Relaxed structures: YAu4In

In YAu4In, every Y atom was replaced by Sc or Lu. Each began in the structure of YAu4In, and the atoms and the lattice relaxed within its symmetry.

YAu4In (Cmmm), relaxed in PBEsol (our DFT code):
{"group": "Cmmm", "cell": {"a": 5.063, "b": 9.027, "c": 5.038}, "sites": [["Au", "4i", 0, 0.3322, 0], ["Au", "4j", 0, 0.1716, 0.5], ["In", "2c", 0, 0.5, 0.5], ["Y", "2a", 0, 0, 0]]}

YAu4In (Cmmm), relaxed in SOGGA11 (VASP):
{"group": "Cmmm", "cell": {"a": 5.14, "b": 9.099, "c": 5.111}, "sites": [["Au", "4i", 0, 0.3313, 0], ["Au", "4j", 0, 0.174, 0.5], ["In", "2c", 0, 0.5, 0.5], ["Y", "2a", 0, 0, 0]]}

YAu4In (Cmmm), relaxed in r2SCAN+SOC (our DFT code):
{"group": "Cmmm", "cell": {"a": 5.113, "b": 9.052, "c": 5.083}, "sites": [["Au", "4i", 0, 0.3331, 0], ["Au", "4j", 0, 0.1718, 0.5], ["In", "2c", 0, 0.5, 0.5], ["Y", "2a", 0, 0, 0]]}

YAu4In (Cmmm), relaxed in HSE06 (our DFT code):
{"group": "Cmmm", "cell": {"a": 5.09, "b": 9.177, "c": 5.064}, "sites": [["Au", "4i", 0, 0.333, 0], ["Au", "4j", 0, 0.1711, 0.5], ["In", "2c", 0, 0.5, 0.5], ["Y", "2a", 0, 0, 0]]}

YAu4In (Cmmm), relaxed in HSE03 (our DFT code):
{"group": "Cmmm", "cell": {"a": 5.098, "b": 9.182, "c": 5.072}, "sites": [["Au", "4i", 0, 0.3329, 0], ["Au", "4j", 0, 0.1711, 0.5], ["In", "2c", 0, 0.5, 0.5], ["Y", "2a", 0, 0, 0]]}

YAu4In (Cmmm), relaxed in BLYP (SIESTA):
{"group": "Cmmm", "cell": {"a": 5.223, "b": 9.479, "c": 5.199}, "sites": [["Au", "4i", 0, 0.3314, 0], ["Au", "4j", 0, 0.1672, 0.5], ["In", "2c", 0, 0.5, 0.5], ["Y", "2a", 0, 0, 0]]}

ScAu4In (Cmmm), relaxed in PBEsol (our DFT code):
{"group": "Cmmm", "cell": {"a": 4.95, "b": 8.85, "c": 4.931}, "sites": [["Au", "4i", 0, 0.3326, 0], ["Au", "4j", 0, 0.164, 0.5], ["In", "2c", 0, 0.5, 0.5], ["Sc", "2a", 0, 0, 0]]}

ScAu4In (Cmmm), relaxed in r2SCAN+SOC (our DFT code):
{"group": "Cmmm", "cell": {"a": 4.992, "b": 8.859, "c": 4.972}, "sites": [["Au", "4i", 0, 0.3331, 0], ["Au", "4j", 0, 0.1636, 0.5], ["In", "2c", 0, 0.5, 0.5], ["Sc", "2a", 0, 0, 0]]}

ScAu4In (Cmmm), relaxed in HSE06 (our DFT code):
{"group": "Cmmm", "cell": {"a": 4.972, "b": 8.994, "c": 4.951}, "sites": [["Au", "4i", 0, 0.3335, 0], ["Au", "4j", 0, 0.1635, 0.5], ["In", "2c", 0, 0.5, 0.5], ["Sc", "2a", 0, 0, 0]]}

ScAu4In (Cmmm), relaxed in HSE03 (our DFT code):
{"group": "Cmmm", "cell": {"a": 4.979, "b": 9.001, "c": 4.958}, "sites": [["Au", "4i", 0, 0.3334, 0], ["Au", "4j", 0, 0.1635, 0.5], ["In", "2c", 0, 0.5, 0.5], ["Sc", "2a", 0, 0, 0]]}

ScAu4In (Cmmm), relaxed in BLYP (SIESTA):
{"group": "Cmmm", "cell": {"a": 5.131, "b": 9.259, "c": 5.092}, "sites": [["Au", "4i", 0, 0.3324, 0], ["Au", "4j", 0, 0.1621, 0.5], ["In", "2c", 0, 0.5, 0.5], ["Sc", "2a", 0, 0, 0]]}

LuAu4In (Cmmm), relaxed in PBEsol (our DFT code):
{"group": "Cmmm", "cell": {"a": 5.027, "b": 8.933, "c": 5.007}, "sites": [["Au", "4i", 0, 0.3326, 0], ["Au", "4j", 0, 0.1676, 0.5], ["In", "2c", 0, 0.5, 0.5], ["Lu", "2a", 0, 0, 0]]}

LuAu4In (Cmmm), relaxed in SOGGA11 (VASP):
{"group": "Cmmm", "cell": {"a": 5.117, "b": 9.005, "c": 5.092}, "sites": [["Au", "4i", 0, 0.3319, 0], ["Au", "4j", 0, 0.1696, 0.5], ["In", "2c", 0, 0.5, 0.5], ["Lu", "2a", 0, 0, 0]]}

LuAu4In (Cmmm), relaxed in r2SCAN+SOC (our DFT code):
{"group": "Cmmm", "cell": {"a": 5.067, "b": 8.947, "c": 5.045}, "sites": [["Au", "4i", 0, 0.3333, 0], ["Au", "4j", 0, 0.1671, 0.5], ["In", "2c", 0, 0.5, 0.5], ["Lu", "2a", 0, 0, 0]]}

LuAu4In (Cmmm), relaxed in HSE06 (our DFT code):
{"group": "Cmmm", "cell": {"a": 5.05, "b": 9.114, "c": 5.03}, "sites": [["Au", "4i", 0, 0.3333, 0], ["Au", "4j", 0, 0.1675, 0.5], ["In", "2c", 0, 0.5, 0.5], ["Lu", "2a", 0, 0, 0]]}

LuAu4In (Cmmm), relaxed in HSE03 (our DFT code):
{"group": "Cmmm", "cell": {"a": 5.057, "b": 9.117, "c": 5.039}, "sites": [["Au", "4i", 0, 0.3332, 0], ["Au", "4j", 0, 0.1675, 0.5], ["In", "2c", 0, 0.5, 0.5], ["Lu", "2a", 0, 0, 0]]}

LuAu4In (Cmmm), relaxed in BLYP (SIESTA):
{"group": "Cmmm", "cell": {"a": 5.211, "b": 9.314, "c": 5.185}, "sites": [["Au", "4i", 0, 0.3319, 0], ["Au", "4j", 0, 0.1645, 0.5], ["In", "2c", 0, 0.5, 0.5], ["Lu", "2a", 0, 0, 0]]}

ScAu4In (Cmmm), held on the lattice of YAu4In, relaxed in r2SCAN (our DFT code):
{"group": "Cmmm", "cell": {"a": 5.12, "b": 9.098, "c": 5.093}, "sites": [["Au", "4i", 0, 0.3326, 0], ["Au", "4j", 0, 0.1625, 0.5], ["In", "2c", 0, 0.5, 0.5], ["Sc", "2a", 0, 0, 0]]}

ScAu4In (Cmmm), held on the lattice of YAu4In, relaxed in PBEsol (our DFT code):
{"group": "Cmmm", "cell": {"a": 5.063, "b": 9.027, "c": 5.038}, "sites": [["Au", "4i", 0, 0.3318, 0], ["Au", "4j", 0, 0.1636, 0.5], ["In", "2c", 0, 0.5, 0.5], ["Sc", "2a", 0, 0, 0]]}

ScAu4In (Cmmm), held on the lattice of YAu4In, relaxed in r2SCAN+SOC (our DFT code):
{"group": "Cmmm", "cell": {"a": 5.113, "b": 9.052, "c": 5.083}, "sites": [["Au", "4i", 0, 0.3325, 0], ["Au", "4j", 0, 0.1626, 0.5], ["In", "2c", 0, 0.5, 0.5], ["Sc", "2a", 0, 0, 0]]}

ScAu4In (Cmmm), held on the lattice of YAu4In, relaxed in HSE06 (our DFT code):
{"group": "Cmmm", "cell": {"a": 5.09, "b": 9.177, "c": 5.064}, "sites": [["Au", "4i", 0, 0.333, 0], ["Au", "4j", 0, 0.1625, 0.5], ["In", "2c", 0, 0.5, 0.5], ["Sc", "2a", 0, 0, 0]]}

ScAu4In (Cmmm), held on the lattice of YAu4In, relaxed in HSE03 (our DFT code):
{"group": "Cmmm", "cell": {"a": 5.098, "b": 9.182, "c": 5.072}, "sites": [["Au", "4i", 0, 0.3328, 0], ["Au", "4j", 0, 0.1625, 0.5], ["In", "2c", 0, 0.5, 0.5], ["Sc", "2a", 0, 0, 0]]}

ScAu4In (Cmmm), held on the lattice of YAu4In, relaxed in BLYP (SIESTA):
{"group": "Cmmm", "cell": {"a": 5.226, "b": 9.477, "c": 5.199}, "sites": [["Au", "4i", 0, 0.3316, 0], ["Au", "4j", 0, 0.1613, 0.5], ["In", "2c", 0, 0.5, 0.5], ["Sc", "2a", 0, 0, 0]]}
